Triclinic Al2Si4S11 from first principles

This crystal was derived from Al2Si4O11 (P-1) by replacing O by S.

How was it computed?
Structure relaxed by HSE06+D3 in the program VASP. Relaxed separately: r2SCAN+D3(BJ) (VASP).

Computing times, on virtual CPUs of a shared Intel Xeon server
Method | k-points | One run
HSE06+D3 (VASP) | 3×3×2 | 6.4 min on 16 CPUs
r2SCAN+D3(BJ) (VASP) | 4×4×2 | 9 min on 2 CPUs
r2SCAN+D4 (VASP) | 4×4×2 | 13 min on 2 CPUs
r2SCANh (VASP) | 2×2×1 | 3.9 min on 2 CPUs
One run is the wall time to compute the 17-atom cell from scratch, at fixed geometry with those k-points, plus any analysis of its bands, orbitals and charges, which differs between methods. Semilocal runs correct the energies, forces and stresses of HSE06+D3 (VASP) for a coarse k-mesh, and a single run's time leaves them out.

An atom moved by 0.9 Å as the cell relaxed, so its bonds may not be those that it was built with. A machine-learned potential finds that this structure, once disturbed, distorts and gains at least 70 meV per atom. The formation energy's elemental references include the S8 molecule. HSE06+D3 (VASP): In tests on layered crystals, this functional mostly had a layer's own lattice within 1%, but put the layers 2 to 3% too far apart. The HSE06+D3 k-mesh is coarse, which can put its gap about 0.05 eV off.

Where are the atoms?
{"space_group": "P-1 (No. 2)", "abc_angstrom": [6.273, 6.274, 12.156], "angles": [80.92, 84.97, 60.76], "sites": [["S", "1a", 0, 0, 0], ["S", "2i", 0.223, 0.0375, 0.3605], ["S", "2i", 0.5029, 0.8072, 0.1105], ["S", "2i", 0.151, 0.3342, 0.6415], ["S", "2i", 0.4751, 0.4164, 0.3446], ["S", "2i", 0.1584, 0.4611, 0.1103], ["Al", "2i", 0.1925, 0.1927, 0.9997], ["Si", "2i", 0.4835, 0.2621, 0.714], ["Si", "2i", 0.1727, 0.3925, 0.2859]]}

What does the calculation predict?
Property | HSE06+D3 | r2SCAN+D3(BJ)
Band gap (eV) | 2.86 | 2.20
Formation energy (eV/atom) | n/a | −0.800
Volume per atom (Å³) | 24.25 | 23.66
Harmonic-mean electron mass (m_e) | 1.383 | 0.954

In HSE06+D3 the gap is indirect; the valence edge is mainly S p. The Bethe-Salpeter method HSE06+BSE in the program VASP has no result, as it failed a test of convergence. The machine-learned potential SevenNet-l3i5+D3(BJ) has no result, as it relaxes the crystal to another structure.